Relaxed structures: In4BSb5

In In4BSb5, one In atom in 12 (site 1 of 2) was replaced by Ga or Cd. All runs used one cell of 30 atoms, in which the atoms and the lattice relaxed.

In4BSb5 (Cm), relaxed in r2SCAN+rVV10:
{"group": "Cm", "cell": {"a": 7.68, "b": 22.217, "c": 4.394, "beta": 124.87}, "sites": [["B", "2a", 0.4818, 0.5, 0.9814], ["In", "4b", 0.0067, 0.1916, 0.0066], ["In", "4b", 0.4936, 0.0899, 0.9938], ["Sb", "2a", 0.1744, 0, 0.6747], ["Sb", "4b", 0.2705, 0.4165, 0.7707], ["Sb", "4b", 0.2761, 0.2001, 0.7759]]}

In4BSb5 (Cm), relaxed in HSE06:
{"group": "Cm", "cell": {"a": 7.704, "b": 22.26, "c": 4.406, "beta": 124.86}, "sites": [["B", "2a", 0.0191, 0, 0.0195], ["In", "4b", 0.0058, 0.41, 0.0055], ["In", "4b", 0.4929, 0.3082, 0.993], ["Sb", "2a", 0.3253, 0.5, 0.3252], ["Sb", "4b", 0.2249, 0.3, 0.2251], ["Sb", "4b", 0.2292, 0.0834, 0.229]]}

Ga substituting for In (site 1 of 2) in In4BSb5 (Cm), 1 in 12, relaxed in r2SCAN:
30
Lattice="-4.4063 0.0004 6.29 8.8067 -0.0002 6.2858 -2.2036 11.127 3.1454" pbc="T T T"
Ga 2.199 1.964 3.116
In -2.216 6.862 3.181
Sb 4.318 1.851 4.75
Sb 0.086 1.851 4.768
Sb -0.018 6.662 4.883
B 4.37 0.016 6.131
B 0.045 0.019 6.161
In -0.013 9.128 6.248
In -0.007 4.232 6.333
In 4.384 4.248 6.28
In -4.385 4.265 6.381
Sb 2.211 0.009 7.382
Sb 6.579 0.033 7.37
Sb -2.2 0.085 7.451
Sb 2.209 4.464 8.007
Sb 6.574 4.454 8
Sb -2.216 9.252 8.01
Sb 2.197 9.258 7.986
Sb -2.184 4.304 8.103
In 2.191 2.02 9.385
In 6.613 2.017 9.398
In -2.211 6.798 9.472
In 2.218 6.856 9.494
Sb 4.397 1.883 11.138
Sb -0.001 6.688 11.167
Sb 4.418 6.678 11.201
B 4.396 0.038 12.486
In 0.008 9.138 12.55
In 4.395 9.156 12.534
Sb 2.209 9.296 14.305

Ga substituting for In (site 1 of 2) in In4BSb5 (Cm), 1 in 12, relaxed in PBEsol:
30
Lattice="-4.3661 -0.0001 6.2556 8.7283 -0.0003 6.2528 -2.1832 11.0566 3.1275" pbc="T T T"
Ga 2.179 1.935 3.093
In -2.195 6.829 3.157
Sb 0.083 1.824 4.746
Sb 4.281 1.826 4.727
Sb -0.018 6.619 4.867
B 0.032 0.019 6.146
B 4.336 0.016 6.114
In 4.344 4.209 6.239
In -0.012 9.084 6.207
In -4.341 4.23 6.347
In -0.007 4.194 6.295
Sb 2.191 0.009 7.32
Sb 6.522 0.035 7.306
Sb -2.176 0.084 7.384
Sb 2.178 9.209 7.947
Sb 2.191 4.434 7.974
Sb 6.513 4.425 7.966
Sb -2.197 9.206 7.969
Sb -2.16 4.276 8.072
In 2.174 1.993 9.329
In 6.552 1.991 9.342
In -2.19 6.765 9.415
In 2.202 6.822 9.441
Sb 4.359 1.861 11.084
Sb 0 6.646 11.117
Sb 4.382 6.637 11.153
B 4.364 0.038 12.434
In 0.01 9.095 12.475
In 4.356 9.114 12.457
Sb 2.191 9.249 14.231

Ga substituting for In (site 1 of 2) in In4BSb5 (Cm), 1 in 12, relaxed in HSE06:
30
Lattice="-4.3903 0.0003 6.2798 8.7768 -0.0001 6.2771 -2.1955 11.0994 3.1402" pbc="T T T"
Ga 2.192 1.961 3.113
In -2.206 6.846 3.174
Sb 0.081 1.842 4.767
Sb 4.308 1.843 4.75
Sb -0.018 6.648 4.874
B 4.359 0.016 6.128
B 0.035 0.019 6.157
In -0.01 9.105 6.242
In -0.007 4.224 6.322
In 4.37 4.24 6.271
In -4.369 4.254 6.366
Sb 2.202 0.01 7.369
Sb 6.561 0.031 7.359
Sb -2.19 0.08 7.435
Sb 6.554 4.442 7.986
Sb 2.202 4.45 7.993
Sb -2.207 9.234 7.999
Sb 2.192 9.24 7.977
Sb -2.177 4.298 8.086
In 2.185 2.015 9.372
In 6.591 2.014 9.383
In -2.202 6.785 9.457
In 2.21 6.839 9.476
Sb 4.384 1.873 11.122
Sb 0 6.673 11.147
Sb 4.403 6.662 11.179
B 4.384 0.036 12.467
In 0.008 9.115 12.53
In 4.382 9.129 12.516
Sb 2.202 9.276 14.282

Cd substituting for In (site 1 of 2) in In4BSb5 (Cm), 1 in 12, relaxed in r2SCAN:
30
Lattice="-4.3671 -0.0008 6.3622 8.7394 -0.0034 6.3658 -2.1857 11.1728 3.1781" pbc="T T T"
In -2.145 2.02 3.148
Cd 2.183 2.009 3.114
In -2.167 6.888 3.224
Sb 0.047 1.864 4.923
Sb 4.324 1.852 4.922
Sb 0.021 6.704 4.949
B -0.048 0.002 6.235
B 4.382 0.001 6.253
In 0.001 9.19 6.277
In -4.335 4.29 6.403
In -0.039 4.275 6.397
In 4.372 4.258 6.4
Sb -2.189 0.041 7.48
Sb 2.176 0 7.497
Sb 6.574 -0.003 7.493
Sb 2.17 4.466 8.119
Sb 6.566 4.469 8.125
Sb -2.168 9.315 8.084
Sb 2.174 9.307 8.095
Sb -2.185 4.458 8.16
In 2.156 2.019 9.518
In -2.188 6.891 9.541
In 2.168 6.883 9.575
Sb 4.378 1.861 11.275
Sb -0.018 6.686 11.305
Sb 4.364 6.695 11.291
In -0.005 9.145 12.676
In 4.386 9.146 12.674
Sb 2.191 9.291 14.444
B 2.209 11.156 15.772

Cd substituting for In (site 1 of 2) in In4BSb5 (Cm), 1 in 12, relaxed in PBEsol:
30
Lattice="-4.321 -0.0004 6.3345 8.6427 -0.0035 6.335 -2.163 11.1029 3.1646" pbc="T T T"
In -2.119 1.996 3.13
Cd 2.159 1.975 3.09
In -2.143 6.856 3.208
Sb 0.058 1.842 4.9
Sb 4.264 1.831 4.899
Sb 0.023 6.662 4.938
B -0.035 0.001 6.221
B 4.33 0.001 6.237
In 0.001 9.147 6.239
In -0.044 4.239 6.362
In 4.324 4.221 6.37
In -4.287 4.254 6.371
Sb -2.164 0.047 7.427
Sb 2.147 0.001 7.444
Sb 6.497 0.001 7.438
Sb -2.162 4.417 8.142
Sb 2.141 4.441 8.091
Sb 6.495 4.441 8.099
Sb -2.141 9.267 8.05
Sb 2.146 9.259 8.064
In 2.125 1.998 9.469
In -2.167 6.855 9.49
In 2.139 6.85 9.531
Sb 4.325 1.841 11.224
Sb -0.026 6.643 11.267
Sb 4.314 6.654 11.252
In -0.011 9.099 12.614
In 4.337 9.104 12.61
Sb 2.163 9.244 14.381
B 2.177 11.088 15.711

Cd substituting for In (site 1 of 2) in In4BSb5 (Cm), 1 in 12, relaxed in r2SCAN+rVV10:
30
Lattice="-4.3353 -0.0006 6.3351 8.6747 -0.0033 6.338 -2.1699 11.1277 3.1649" pbc="T T T"
In -2.127 2.011 3.131
Cd 2.167 1.996 3.095
In -2.15 6.866 3.207
Sb 4.288 1.843 4.9
Sb 0.05 1.856 4.901
Sb 0.022 6.675 4.934
B -0.043 0.002 6.216
B 4.349 0.002 6.234
In 0.001 9.155 6.246
In 4.341 4.235 6.37
In -4.302 4.265 6.371
In -0.041 4.253 6.366
Sb -2.173 0.041 7.446
Sb 2.158 0 7.464
Sb 6.524 -0.002 7.459
Sb -2.151 9.281 8.049
Sb -2.17 4.44 8.133
Sb 2.153 4.452 8.089
Sb 6.519 4.453 8.095
Sb 2.157 9.272 8.062
In 2.137 2.012 9.474
In -2.172 6.87 9.495
In 2.15 6.862 9.531
Sb 4.344 1.852 11.224
Sb 4.331 6.665 11.248
Sb -0.02 6.656 11.263
In -0.007 9.108 12.618
In 4.354 9.11 12.615
Sb 2.174 9.256 14.381
B 2.19 11.111 15.71

Cd substituting for In (site 1 of 2) in In4BSb5 (Cm), 1 in 12, relaxed in HSE06:
30
Lattice="-4.3435 0.0001 6.3625 8.69 -0.0032 6.3646 -2.1745 11.1538 3.1795" pbc="T T T"
In -2.131 2.014 3.143
Cd 2.17 2.009 3.105
In -2.155 6.879 3.22
Sb 4.299 1.844 4.934
Sb 0.046 1.856 4.935
Sb 0.022 6.693 4.949
B -0.044 -0.001 6.241
B 4.355 -0.001 6.261
In 0 9.174 6.274
In -4.312 4.283 6.394
In -0.039 4.269 6.392
In 4.347 4.25 6.4
Sb -2.177 0.037 7.475
Sb 2.162 -0.002 7.495
Sb 2.156 4.46 8.124
Sb 6.532 4.461 8.127
Sb -2.155 9.306 8.087
Sb 2.159 9.298 8.1
Sb -2.175 4.459 8.157
In 2.14 2.015 9.514
In -2.176 6.885 9.537
In 2.152 6.877 9.573
Sb 4.362 11.148 10.669
Sb 4.352 1.852 11.279
Sb -0.021 6.676 11.308
Sb 4.338 6.686 11.29
In -0.009 9.129 12.677
In 4.361 9.131 12.674
Sb 2.177 9.281 14.447
B 2.192 11.136 15.776
